Relaxed structures: ScNbN2I2

In ScNbN2I2, every I atom was replaced by Cl or Br. Each began in the structure of ScNbN2I2, and the atoms and the lattice relaxed within its symmetry.

ScNbN2I2 (P-6m2), unstable to distortion according to a learned potential, relaxed in PBEsol (VASP):
{"group": "P-6m2", "cell": {"a": 3.535, "c": 10.693}, "sites": [["I", "2h", "1/3", "2/3", 0.1846], ["N", "2g", 0, 0, 0.4316], ["Nb", "1d", "1/3", "2/3", 0.5], ["Sc", "1a", 0, 0, 0]]}

ScNbN2Br2 (P-6m2), held on the lattice of ScNbN2I2, relaxed in PBEsol (VASP):
{"group": "P-6m2", "cell": {"a": 3.534, "c": 10.702}, "sites": [["Br", "2h", "1/3", "2/3", 0.1634], ["N", "2g", 0, 0, 0.4306], ["Nb", "1d", "1/3", "2/3", 0.5], ["Sc", "1a", 0, 0, 0]]}
